Tetragonal LiAu2Sb2 from first principles

LiAu2Sb2 was modelled from LiAu2P2 (I4/mmm; itself made from LiCu2P2 by substitution) by replacing P by Sb.

PBE: plane-wave DFT (Quantum ESPRESSO), gave the structure
PET-OMAD-S: machine-learned potential, relaxed for itself
r2SCAN: meta-GGA DFT (our DFT code), relaxed for itself

Computing times, on virtual CPUs of a shared Intel Xeon (Granite Rapids) server
Method | k-points | One run
PBE (Quantum ESPRESSO) | 10×10×10 | 2.8 min on 2 CPUs
r2SCAN (our DFT code) | 10×10×10 | not given
PET-OMAD-S | n/a | under 1 s on 1 CPU
One run is the wall time to compute the 5-atom cell from scratch, at fixed geometry with those k-points, plus any analysis of its bands, orbitals and charges, which differs between methods.

A machine-learned potential finds that this structure, once disturbed, distorts and gains at least 133 meV per atom. The density of states is a broadened average over interpolated bands, and can be 20% or more from the value at the Fermi level itself.

Property | Method and value
Formation energy (eV/atom) | PBE gives −0.076, PET-OMAD-S gives −0.056, r2SCAN gives −0.080
Volume per atom (Å³) | PBE gives 25.70, PET-OMAD-S gives 24.37, r2SCAN gives 25.03
Density of states at E_F (states/eV per atom) | PBE gives 0.28, r2SCAN gives 0.23

It has no band gap in PBE.

At 0 K, PET-OMAD-S finds it unstable, with imaginary vibration at the zone centre (down to 143i cm⁻¹).

The crystal is tetragonal (I4/mmm). Its primitive cell in POSCAR format:
LiAu2Sb2
1.0
0 -4.6248 0
-4.6248 0 0
2.3124 -2.3124 -6.007
Li Sb Au
1 2 2
Direct
0 0 0
0.6188 0.3812 0.7624
0.3812 0.6188 0.2376
0.75 0.75 0.5
0.25 0.25 0.5